Relaxed structures: CoPtFe6

In CoPtFe6, every Co atom was replaced by Mn or Pd. Each began in the structure of CoPtFe6, and the atoms and the lattice relaxed within its symmetry.

MnPtFe6 (P-6m2), spin-polarized, relaxed in PBEsol (doubtful):
{"group": "P-6m2", "cell": {"a": 5.006, "c": 3.961}, "sites": [["Fe", "3j", 0.5092, 0.0185, 0], ["Fe", "3k", 0.3413, 0.1707, 0.5], ["Mn", "1a", 0, 0, 0], ["Pt", "1d", "1/3", "2/3", 0.5]]}

PdPtFe6 (P-6m2), spin-polarized, relaxed in PBEsol (doubtful: it relaxed to a cell whose proportions differ from the given one's by over 8%):
{"group": "P-6m2", "cell": {"a": 5.106, "c": 4.023}, "sites": [["Fe", "3j", 0.5124, 0.0247, 0], ["Fe", "3k", 0.3573, 0.1786, 0.5], ["Pd", "1a", 0, 0, 0], ["Pt", "1d", "1/3", "2/3", 0.5]]}
